Relaxed structures: VWO5

Hydrostatic pressure was applied to VWO5. The atoms and the lattice relaxed at each pressure.

VWO5 (I4mm), at 1.5 GPa, relaxed in PBEsol (VASP):
{"group": "I4mm", "cell": {"a": 5.081, "c": 8.852}, "sites": [["O", "2a", 0, 0, 0.0033], ["O", "8c", 0.2472, 0.2472, 0.2486], ["V", "2a", 0, 0, 0.204], ["W", "2a", 0, 0, 0.7985]]}

VWO5 (I4mm), at 3 GPa, relaxed in PBEsol (VASP):
{"group": "I4mm", "cell": {"a": 5.075, "c": 8.779}, "sites": [["O", "2a", 0, 0, 0.0035], ["O", "8c", 0.2471, 0.2471, 0.2485], ["V", "2a", 0, 0, 0.2048], ["W", "2a", 0, 0, 0.7977]]}

VWO5 (I4mm), at 4.5 GPa, relaxed in PBEsol (VASP):
{"group": "I4mm", "cell": {"a": 5.07, "c": 8.704}, "sites": [["O", "2a", 0, 0, 0.0038], ["O", "8c", 0.247, 0.247, 0.2484], ["V", "2a", 0, 0, 0.2058], ["W", "2a", 0, 0, 0.7968]]}
